Relaxed structures: PtCu2Al3

Hydrostatic pressure was applied to PtCu2Al3. The atoms and the lattice relaxed at each pressure.

PtCu2Al3 (Fmm2), at 1.5 GPa, relaxed in r2SCAN (VASP):
{"group": "Fmm2", "cell": {"a": 4.632, "b": 8.34, "c": 8.634}, "sites": [["Al", "4a", 0, 0, 0.6769], ["Al", "8c", 0, 0.1652, 0.982], ["Cu", "8b", 0.25, 0.25, 0.2341], ["Pt", "4a", 0, 0, 0.3909]]}

PtCu2Al3 (Fmm2), at 1.5 GPa, relaxed in PBEsol (VASP):
{"group": "Fmm2", "cell": {"a": 4.623, "b": 8.361, "c": 8.598}, "sites": [["Al", "4a", 0, 0, 0.675], ["Al", "8c", 0, 0.1637, 0.9837], ["Cu", "8b", 0.25, 0.25, 0.2353], ["Pt", "4a", 0, 0, 0.3869]]}

PtCu2Al3 (Fmm2), at 3 GPa, relaxed in r2SCAN (VASP):
{"group": "Fmm2", "cell": {"a": 4.617, "b": 8.316, "c": 8.6}, "sites": [["Al", "4a", 0, 0, 0.6769], ["Al", "8c", 0, 0.165, 0.9823], ["Cu", "8b", 0.25, 0.25, 0.2341], ["Pt", "4a", 0, 0, 0.3903]]}

PtCu2Al3 (Fmm2), at 3 GPa, relaxed in PBEsol (VASP):
{"group": "Fmm2", "cell": {"a": 4.608, "b": 8.337, "c": 8.564}, "sites": [["Al", "4a", 0, 0, 0.675], ["Al", "8c", 0, 0.1635, 0.9839], ["Cu", "8b", 0.25, 0.25, 0.2353], ["Pt", "4a", 0, 0, 0.3864]]}

PtCu2Al3 (Fmm2), at 4.5 GPa, relaxed in r2SCAN (VASP):
{"group": "Fmm2", "cell": {"a": 4.603, "b": 8.293, "c": 8.567}, "sites": [["Al", "4a", 0, 0, 0.6768], ["Al", "8c", 0, 0.1648, 0.9826], ["Cu", "8b", 0.25, 0.25, 0.2341], ["Pt", "4a", 0, 0, 0.3898]]}

PtCu2Al3 (Fmm2), at 4.5 GPa, relaxed in PBEsol (VASP):
{"group": "Fmm2", "cell": {"a": 4.595, "b": 8.313, "c": 8.531}, "sites": [["Al", "4a", 0, 0, 0.675], ["Al", "8c", 0, 0.1634, 0.9842], ["Cu", "8b", 0.25, 0.25, 0.2353], ["Pt", "4a", 0, 0, 0.3859]]}
